MgPt3N3F3 (Pm)

The starting structure is that of MgPt3O6 (Cmmm), with O replaced by equal parts of N and F in one ordered arrangement.

Structure relaxed by PBE in the program VASP. Relaxed separately: the machine-learned potential PET-MAD-S 1.6.

Computing times, on virtual CPUs of a shared server
Method | k-points | One run
PBE (VASP) | 6×11×4 | 3 min on 4 CPUs
PET-MAD-S 1.6 | n/a | under 1 s on 1 CPU
One run is the wall time to compute the 10-atom cell from scratch, at fixed geometry with those k-points, plus any analysis of its bands, orbitals and charges, which differs between methods.

A machine-learned potential finds that this structure, once disturbed, distorts and gains at least 5 meV per atom. The density of states is a broadened average over interpolated bands, and can be 20% or more from the value at the Fermi level itself. The k-mesh alone can make changes of about 3% in the density of states, so its trend here is hardly resolved.

The crystal is monoclinic (Pm). Its primitive cell in JSON:
{"lattice_angstrom": [[0.0, 6.3343, -0.0067], [3.0195, 0.0, 0.0], [0.0, -3.9517, -7.2884]], "species": ["N", "N", "N", "F", "F", "F", "Mg", "Pt", "Pt", "Pt"], "fractional": [[0.7059, 0.0, 0.0382], [0.2942, 0.0, 0.0132], [0.653, 0.5, 0.3557], [0.7964, 0.0, 0.726], [0.1882, 0.0, 0.2751], [0.3697, 0.5, 0.5718], [0.5076, 0.0, 0.4888], [0.9774, 0.5, 0.4613], [0.9846, 0.0, 0.0013], [0.5229, 0.5, 0.0685]]}

Method | Formation energy (eV/atom) | Volume per atom (Å³) | Bulk modulus (GPa) | Density of states at E_F (states/eV per atom)
PBE | −0.458 | 13.95 | n/a | 0.33
PET-MAD-S 1.6 | −0.556 | 13.51 | 100 | n/a

It has no band gap in PBE. Local-orbital LDA in the program SIESTA disagrees on the formation energy, giving −0.793 eV/atom.

At 0 K, PET-MAD-S 1.6 finds it unstable, with imaginary vibration in a supercell of 80 atoms (down to 68i cm⁻¹).